Relaxed structures: ZnSiN2

Hydrostatic pressure was applied to ZnSiN2. The atoms and the lattice relaxed at each pressure.

ZnSiN2 (P3m1), at 1.5 GPa, relaxed in PBE (GPAW):
{"group": "P3m1", "cell": {"a": 3.067, "c": 5.252}, "sites": [["N", "1a", 0, 0, 0.838], ["N", "1c", "2/3", "1/3", 0.3956], ["Si", "1a", 0, 0, 0.5217], ["Zn", "1c", "2/3", "1/3", 0.9946]]}

ZnSiN2 (P3m1), at 3 GPa, relaxed in PBE (GPAW):
{"group": "P3m1", "cell": {"a": 3.058, "c": 5.238}, "sites": [["N", "1a", 0, 0, 0.8381], ["N", "1c", "2/3", "1/3", 0.3952], ["Si", "1a", 0, 0, 0.5214], ["Zn", "1c", "2/3", "1/3", 0.9953]]}

ZnSiN2 (P3m1), at 4.5 GPa, relaxed in PBE (GPAW):
{"group": "P3m1", "cell": {"a": 3.049, "c": 5.226}, "sites": [["N", "1a", 0, 0, 0.8381], ["N", "1c", "2/3", "1/3", 0.3949], ["Si", "1a", 0, 0, 0.5211], ["Zn", "1c", "2/3", "1/3", 0.9959]]}

ZnSiN2 (P3m1), at 6 GPa, relaxed in PBE (GPAW):
{"group": "P3m1", "cell": {"a": 3.041, "c": 5.214}, "sites": [["N", "1a", 0, 0, 0.8381], ["N", "1c", "2/3", "1/3", 0.3945], ["Si", "1a", 0, 0, 0.5209], ["Zn", "1c", "2/3", "1/3", 0.9965]]}
